Relaxed structures: Ir3Sn4

In Ir3Sn4, every Sn atom was replaced by Si, Ge or Pb. Each began in the structure of Ir3Sn4, and the atoms and the lattice relaxed within its symmetry.

Ir3Sn4 (R-3m), relaxed in PBEsol (VASP):
{"group": "R-3m", "cell": {"a": 4.16, "c": 28.199}, "sites": [["Ir", "3a", 0, 0, 0], ["Ir", "6c", 0, 0, 0.0964], ["Sn", "6c", 0, 0, 0.1985], ["Sn", "6c", 0, 0, 0.3792]]}

Ir3Sn4 (R-3m), relaxed in optPBE-vdW (VASP):
{"group": "R-3m", "cell": {"a": 4.222, "c": 28.814}, "sites": [["Ir", "3a", 0, 0, 0], ["Ir", "6c", 0, 0, 0.0962], ["Sn", "6c", 0, 0, 0.199], ["Sn", "6c", 0, 0, 0.379]]}

Ir3Si4 (R-3m), unstable to distortion according to a learned potential, relaxed in optPBE-vdW (VASP):
{"group": "R-3m", "cell": {"a": 3.773, "c": 26.875}, "sites": [["Ir", "3a", 0, 0, 0], ["Ir", "6c", 0, 0, 0.1028], ["Si", "6c", 0, 0, 0.1944], ["Si", "6c", 0, 0, 0.3773]]}

Ir3Ge4 (R-3m), relaxed in PBEsol (VASP):
{"group": "R-3m", "cell": {"a": 3.846, "c": 27.11}, "sites": [["Ge", "6c", 0, 0, 0.1963], ["Ge", "6c", 0, 0, 0.379], ["Ir", "3a", 0, 0, 0], ["Ir", "6c", 0, 0, 0.0995]]}

Ir3Ge4 (R-3m), relaxed in optPBE-vdW (VASP):
{"group": "R-3m", "cell": {"a": 3.906, "c": 27.598}, "sites": [["Ge", "6c", 0, 0, 0.1966], ["Ge", "6c", 0, 0, 0.3787], ["Ir", "3a", 0, 0, 0], ["Ir", "6c", 0, 0, 0.0997]]}

Ir3Pb4 (R-3m), relaxed in PBEsol (VASP):
{"group": "R-3m", "cell": {"a": 4.3, "c": 29.083}, "sites": [["Ir", "3a", 0, 0, 0], ["Ir", "6c", 0, 0, 0.0927], ["Pb", "6c", 0, 0, 0.201], ["Pb", "6c", 0, 0, 0.3785]]}

Ir3Pb4 (R-3m), relaxed in optPBE-vdW (VASP):
{"group": "R-3m", "cell": {"a": 4.381, "c": 29.88}, "sites": [["Ir", "3a", 0, 0, 0], ["Ir", "6c", 0, 0, 0.0919], ["Pb", "6c", 0, 0, 0.2016], ["Pb", "6c", 0, 0, 0.3781]]}

Ir3Pb4 (R-3m), held on the lattice of Ir3Sn4, relaxed in r2SCAN (VASP):
{"group": "R-3m", "cell": {"a": 4.175, "c": 28.37}, "sites": [["Ir", "3a", 0, 0, 0], ["Ir", "6c", 0, 0, 0.0943], ["Pb", "6c", 0, 0, 0.1994], ["Pb", "6c", 0, 0, 0.3791]]}

Ir3Pb4 (R-3m), held on the lattice of Ir3Sn4, relaxed in PBEsol (VASP):
{"group": "R-3m", "cell": {"a": 4.16, "c": 28.2}, "sites": [["Ir", "3a", 0, 0, 0], ["Ir", "6c", 0, 0, 0.0942], ["Pb", "6c", 0, 0, 0.1994], ["Pb", "6c", 0, 0, 0.3791]]}

Ir3Pb4 (R-3m), held on the lattice of Ir3Sn4, relaxed in optPBE-vdW (VASP):
{"group": "R-3m", "cell": {"a": 4.222, "c": 28.818}, "sites": [["Ir", "3a", 0, 0, 0], ["Ir", "6c", 0, 0, 0.0939], ["Pb", "6c", 0, 0, 0.1996], ["Pb", "6c", 0, 0, 0.3789]]}
